Relaxed structures: InAl5N6

In InAl5N6, every N atom was replaced by P, As or Sb. Each began in the structure of InAl5N6, and the atoms and the lattice relaxed within its symmetry.

InAl5N6 (P3m1), relaxed in PBEsol (VASP):
{"group": "P3m1", "cell": {"a": 3.175, "c": 15.456}, "sites": [["Al", "1b", "1/3", "2/3", 0.6736], ["Al", "1b", "1/3", "2/3", 0.9937], ["Al", "1c", "2/3", "1/3", 0.1534], ["Al", "1c", "2/3", "1/3", 0.5135], ["Al", "1c", "2/3", "1/3", 0.8336], ["In", "1b", "1/3", "2/3", 0.3354], ["N", "1b", "1/3", "2/3", 0.1163], ["N", "1b", "1/3", "2/3", 0.477], ["N", "1b", "1/3", "2/3", 0.7962], ["N", "1c", "2/3", "1/3", 0.2748], ["N", "1c", "2/3", "1/3", 0.6362], ["N", "1c", "2/3", "1/3", 0.9562]]}

InAl5N6 (P3m1), relaxed in PBE (GPAW):
{"group": "P3m1", "cell": {"a": 3.199, "c": 15.589}, "sites": [["Al", "1b", "1/3", "2/3", 0.6737], ["Al", "1b", "1/3", "2/3", 0.9938], ["Al", "1c", "2/3", "1/3", 0.1535], ["Al", "1c", "2/3", "1/3", 0.5136], ["Al", "1c", "2/3", "1/3", 0.8337], ["In", "1b", "1/3", "2/3", 0.3352], ["N", "1b", "1/3", "2/3", 0.1162], ["N", "1b", "1/3", "2/3", 0.4769], ["N", "1b", "1/3", "2/3", 0.7961], ["N", "1c", "2/3", "1/3", 0.2748], ["N", "1c", "2/3", "1/3", 0.6362], ["N", "1c", "2/3", "1/3", 0.9562]]}

InAl5N6 (P3m1), relaxed in rev-vdW-DF2 (CP2K):
{"group": "P3m1", "cell": {"a": 3.189, "c": 15.597}, "sites": [["Al", "1b", "1/3", "2/3", 0.6742], ["Al", "1b", "1/3", "2/3", 0.9935], ["Al", "1c", "2/3", "1/3", 0.1528], ["Al", "1c", "2/3", "1/3", 0.5144], ["Al", "1c", "2/3", "1/3", 0.8339], ["In", "1b", "1/3", "2/3", 0.3357], ["N", "1b", "1/3", "2/3", 0.1154], ["N", "1b", "1/3", "2/3", 0.4781], ["N", "1b", "1/3", "2/3", 0.7962], ["N", "1c", "2/3", "1/3", 0.2734], ["N", "1c", "2/3", "1/3", 0.6366], ["N", "1c", "2/3", "1/3", 0.9558]]}

InAl5P6 (P3m1), relaxed in PBE (GPAW):
{"group": "P3m1", "cell": {"a": 3.939, "c": 19.44}, "sites": [["Al", "1b", "1/3", "2/3", 0.6709], ["Al", "1b", "1/3", "2/3", 0.9976], ["Al", "1c", "2/3", "1/3", 0.1606], ["Al", "1c", "2/3", "1/3", 0.5074], ["Al", "1c", "2/3", "1/3", 0.8342], ["In", "1b", "1/3", "2/3", 0.3356], ["P", "1b", "1/3", "2/3", 0.1208], ["P", "1b", "1/3", "2/3", 0.4678], ["P", "1b", "1/3", "2/3", 0.7941], ["P", "1c", "2/3", "1/3", 0.2829], ["P", "1c", "2/3", "1/3", 0.6307], ["P", "1c", "2/3", "1/3", 0.9574]]}

InAl5P6 (P3m1), relaxed in rev-vdW-DF2 (CP2K):
{"group": "P3m1", "cell": {"a": 3.93, "c": 19.459}, "sites": [["Al", "1b", "1/3", "2/3", 0.6711], ["Al", "1b", "1/3", "2/3", 0.9976], ["Al", "1c", "2/3", "1/3", 0.1604], ["Al", "1c", "2/3", "1/3", 0.5078], ["Al", "1c", "2/3", "1/3", 0.8343], ["In", "1b", "1/3", "2/3", 0.3359], ["P", "1b", "1/3", "2/3", 0.1205], ["P", "1b", "1/3", "2/3", 0.4681], ["P", "1b", "1/3", "2/3", 0.794], ["P", "1c", "2/3", "1/3", 0.2823], ["P", "1c", "2/3", "1/3", 0.6308], ["P", "1c", "2/3", "1/3", 0.9572]]}

InAl5As6 (P3m1), relaxed in rev-vdW-DF2 (CP2K):
{"group": "P3m1", "cell": {"a": 4.089, "c": 20.26}, "sites": [["Al", "1b", "1/3", "2/3", 0.6709], ["Al", "1b", "1/3", "2/3", 0.9977], ["Al", "1c", "2/3", "1/3", 0.1608], ["Al", "1c", "2/3", "1/3", 0.5074], ["Al", "1c", "2/3", "1/3", 0.8344], ["As", "1b", "1/3", "2/3", 0.1207], ["As", "1b", "1/3", "2/3", 0.4677], ["As", "1b", "1/3", "2/3", 0.7939], ["As", "1c", "2/3", "1/3", 0.2829], ["As", "1c", "2/3", "1/3", 0.6305], ["As", "1c", "2/3", "1/3", 0.9573], ["In", "1b", "1/3", "2/3", 0.3359]]}

InAl5Sb6 (P3m1), relaxed in PBEsol (VASP):
{"group": "P3m1", "cell": {"a": 4.388, "c": 21.701}, "sites": [["Al", "1b", "1/3", "2/3", 0.6699], ["Al", "1b", "1/3", "2/3", 0.9986], ["Al", "1c", "2/3", "1/3", 0.1626], ["Al", "1c", "2/3", "1/3", 0.5055], ["Al", "1c", "2/3", "1/3", 0.8343], ["In", "1b", "1/3", "2/3", 0.3356], ["Sb", "1b", "1/3", "2/3", 0.1221], ["Sb", "1b", "1/3", "2/3", 0.4653], ["Sb", "1b", "1/3", "2/3", 0.7935], ["Sb", "1c", "2/3", "1/3", 0.2856], ["Sb", "1c", "2/3", "1/3", 0.6291], ["Sb", "1c", "2/3", "1/3", 0.9578]]}

InAl5Sb6 (P3m1), relaxed in rev-vdW-DF2 (CP2K):
{"group": "P3m1", "cell": {"a": 4.436, "c": 22.009}, "sites": [["Al", "1b", "1/3", "2/3", 0.6703], ["Al", "1b", "1/3", "2/3", 0.9984], ["Al", "1c", "2/3", "1/3", 0.1622], ["Al", "1c", "2/3", "1/3", 0.5061], ["Al", "1c", "2/3", "1/3", 0.8344], ["In", "1b", "1/3", "2/3", 0.3357], ["Sb", "1b", "1/3", "2/3", 0.1217], ["Sb", "1b", "1/3", "2/3", 0.4659], ["Sb", "1b", "1/3", "2/3", 0.7935], ["Sb", "1c", "2/3", "1/3", 0.2847], ["Sb", "1c", "2/3", "1/3", 0.6294], ["Sb", "1c", "2/3", "1/3", 0.9575]]}
